Trigonal HfMo2Se4Te2 from first principles

This crystal was built from WMo2Se4Te2 (P3m1) by replacing W by Nb, then replacing Nb by Hf.

Structure relaxed by r2SCAN+rVV10 in the program VASP. Relaxed separately: rev-vdW-DF2 (VASP).

Computing times, on virtual CPUs of a shared Intel Xeon server
Method | k-points | One run
r2SCAN+rVV10 (VASP) | 11×11×2 | 5.5 min on 6 CPUs
rev-vdW-DF2 (VASP) | 11×11×2 | 3.1 min on 8 CPUs
TM (VASP) | 11×11×2 | 28 min on 2 CPUs
HSE06 (VASP) | 10×10×2 | 12 min on 16 CPUs
One run is the wall time to compute the 9-atom cell from scratch, at fixed geometry with those k-points, plus any analysis of its bands, orbitals and charges, which differs between methods. HSE06 (VASP) takes its exact exchange from every second k-point along each axis.

Formation energy (eV/atom): r2SCAN+rVV10 gives −0.748, rev-vdW-DF2 gives −0.654
Volume per atom (Å³): r2SCAN+rVV10 gives 24.43, rev-vdW-DF2 gives 24.05

It has no band gap in r2SCAN+rVV10.

The crystal is trigonal, P3m1 (No. 156), with a = 3.504 Å, c = 20.680 Å. Its sites are Se 1b (1/3, 2/3, 0.0854), 1b (1/3, 2/3, 0.2666), 1b (1/3, 2/3, 0.4213), 1b (1/3, 2/3, 0.9207); Mo 1a (0, 0, 0.3440), 1b (1/3, 2/3, 0.6699); Te 1a (0, 0, 0.5823), 1a (0, 0, 0.7577); Hf 1a (0, 0, 0.0032). Hf has 6 Se at 2.64 to 2.65 Å.